Relaxed structures: MnPS3

Biaxial strain was applied to MnPS3 in the (001) plane. Positive strain is tensile. Indices refer to the conventional cell of the ordered crystal (C2/m). The atoms and the rest of the lattice relaxed, so that the only stress is the imposed one.

MnPS3 (C2/m), -0.5% biaxial strain in the (001) plane, spin-polarized, relaxed in rev-vdW-DF2 (VASP):
{"group": "C2/m", "cell": {"a": 5.963, "b": 10.344, "c": 6.705, "beta": 107.06}, "sites": [["Mn", "4g", 0, 0.3321, 0], ["P", "4i", 0.0572, 0, 0.1726], ["S", "4i", 0.2492, 0, 0.7494], ["S", "8j", 0.249, 0.1655, 0.2527]]}

MnPS3 (C2/m), +0.5% biaxial strain in the (001) plane, spin-polarized, relaxed in rev-vdW-DF2 (VASP):
{"group": "C2/m", "cell": {"a": 6.023, "b": 10.448, "c": 6.685, "beta": 107.27}, "sites": [["Mn", "4g", 0, 0.3321, 0], ["P", "4i", 0.0573, 0, 0.1729], ["S", "4i", 0.2475, 0, 0.7504], ["S", "8j", 0.2476, 0.1645, 0.2519]]}

MnPS3 (C2/m), +1% biaxial strain in the (001) plane, spin-polarized, relaxed in rev-vdW-DF2 (VASP):
{"group": "C2/m", "cell": {"a": 6.053, "b": 10.5, "c": 6.676, "beta": 107.38}, "sites": [["Mn", "4g", 0, 0.332, 0], ["P", "4i", 0.0573, 0, 0.1731], ["S", "4i", 0.2468, 0, 0.7509], ["S", "8j", 0.2469, 0.164, 0.2516]]}

MnPS3 (C2/m), +1% biaxial strain in the (001) plane, other dimensions held, spin-polarized, relaxed in rev-vdW-DF2 (VASP):
{"group": "C2/m", "cell": {"a": 6.053, "b": 10.5, "c": 6.701, "beta": 107.33}, "sites": [["Mn", "4g", 0, 0.3322, 0], ["P", "4i", 0.0571, 0, 0.1725], ["S", "4i", 0.2468, 0, 0.7515], ["S", "8j", 0.2467, 0.164, 0.2508]]}
